Tetragonal La3V2O7 from first principles

La3V2O7 was built from La3Ni2O7 (I4/mmm) by replacing Ni by Pd, then replacing Pd by V.

How was it computed?
Our DFT code relaxed the cell in r2SCAN, with our DFT code's soft PAW datasets, plane waves to 500 eV, Gaussian smearing of 0.1 eV. That geometry also served for the hybrid HSE06 (our DFT code).

Computing times, on virtual CPUs of a shared AMD EPYC server
Method | k-points | One run
r2SCAN (our DFT code) | 7×7×7 | 2.4 min on 1 CPU
r2SCAN (VASP) | 7×7×7 | not given
mBEEF (VASP) | 7×7×7 | not given
r2SCAN (our DFT code, second run) | 7×7×7 | 1.7 min on 1 CPU
HSE06 (our DFT code) | 7×7×7 | 3.8 min on 16 CPUs
PBEsol+DMFT (w2dynamics) | 10×10×10 | not given
One run is the wall time to compute the 12-atom cell from scratch, at fixed geometry with those k-points, plus any analysis of its bands, orbitals and charges, which differs between methods. DMFT's k-points and times are for primitive cells, which can have fewer atoms, and one run covers its bands and all the iterations of its loop.

A machine-learned potential finds that this structure, once disturbed, distorts and gains at least 60 meV per atom. r2SCAN tends to overstate a metal's moments. HSE06 tends to make a metal's bands too wide and its moments too large, so a GGA is often nearer to measurement. The density of states is a broadened average over interpolated bands, and can be 20% or more from the value at the Fermi level itself. Bulk La3V2O7 was computed with parallel spins. At its relaxed geometry under PBEsol, the lower of two antiparallel starts ends about 125 meV per magnetic atom lower, so the moment, gap and stability given are not the ground state's. That test may not hold for r2SCAN, which finds much larger moments.

What does the calculation predict?
Property | r2SCAN | HSE06
Formation energy (eV/atom) | −3.252 | n/a
Spin moment per atom (μB) | 0.40 | 0.40
Volume per atom (Å³) | 12.98 | n/a
Density of states within 0.4 eV of E_F (states/eV per atom) | 0.31 | 0.11

It has no band gap in r2SCAN, and the states at the Fermi level are mainly V d. It has none in HSE06 either. AM05+SOC in the program VASP disagrees on the density of states within 0.4 eV of E_F, giving 0.55 states/eV per atom. PBEsol in our DFT code disagrees on the density of states within 0.4 eV of E_F, giving 0.53 states/eV per atom. Dynamical mean-field theory (PBEsol+DMFT in w2dynamics; U = 5.8 eV and J = 0.64 eV on V d; a static U of 8 eV on O p; no 4f states) describes the paramagnet at 600 K. Such results depend on U and J, and some true Mott insulators stay metals. The paramagnet is a metal whose carriers scatter strongly off the large moments of V, so no mass enhancement is given. It has unscreened d moments of up to 2.2 μB.

What is known of its stability?
At 0 K, the machine-learned potential CHGNet 0.3.0 finds it unstable, with imaginary vibration at the zone centre (down to 154i cm⁻¹).

Where are the atoms?
data_La3V2O7
_symmetry_space_group_name_H-M 'I4/mmm'
_symmetry_Int_Tables_number 139
_cell_length_a 3.911
_cell_length_b 3.911
_cell_length_c 20.369
_cell_angle_alpha 90
_cell_angle_beta 90
_cell_angle_gamma 90
loop_
_atom_site_label
_atom_site_fract_x
_atom_site_fract_y
_atom_site_fract_z
O1 0 0 0.5
O2 0 0 0.2965
O3 0 0.5 0.0978
V1 0 0 0.4014
La1 0 0 0
La2 0 0 0.1815